Crystal record: AuCuZn2Si2 (F222)

The starting structure is that of Al2Cu (I4/mcm), with half of the Cu replaced by Au and Al replaced by equal parts of Zn and Si in one ordered arrangement.

How was it computed?
PBEsol: plane-wave DFT (Quantum ESPRESSO), gave the structure
MACE-MPA-0: machine-learned potential, relaxed for itself

Computing times, on virtual CPUs of a shared server
Method | k-points | One run
PBEsol (Quantum ESPRESSO) | 9×9×9 | 2.4 min on 8 CPUs
MACE-MPA-0 | n/a | under 1 s on 1 CPU
One run is the wall time to compute the 6-atom cell from scratch, at fixed geometry with those k-points, plus any analysis of its bands, orbitals and charges, which differs between methods.

A machine-learned potential finds that this structure, once disturbed, distorts and gains at least 32 meV per atom. The density of states is a broadened average over interpolated bands, and can be 20% or more from the value at the Fermi level itself.

What does the calculation predict?
Formation energy (eV/atom): PBEsol gives 0.084, MACE-MPA-0 gives 0.098
Volume per atom (Å³): PBEsol gives 15.01, MACE-MPA-0 gives 15.70
Density of states at E_F (states/eV per atom): PBEsol gives 0.32

It has no band gap in PBEsol. Local-orbital vdW-DF in the program SIESTA disagrees on the volume per atom, giving 16.89 Å³.

What is known of its stability?
At 0 K, MACE-MPA-0 finds it unstable against strain. In PBEsol it is unstable against its elements.

Where are the atoms?
data_AuCuZn2Si2
_symmetry_space_group_name_H-M 'F222'
_symmetry_Int_Tables_number 22
_cell_length_a 5.101
_cell_length_b 7.873
_cell_length_c 8.972
_cell_angle_alpha 90
_cell_angle_beta 90
_cell_angle_gamma 90
loop_
_atom_site_label
_atom_site_fract_x
_atom_site_fract_y
_atom_site_fract_z
Si1 0.25 0.25 0.1156
Cu1 0 0 0.5
Zn1 0.25 0.0915 0.75
Au1 0 0 0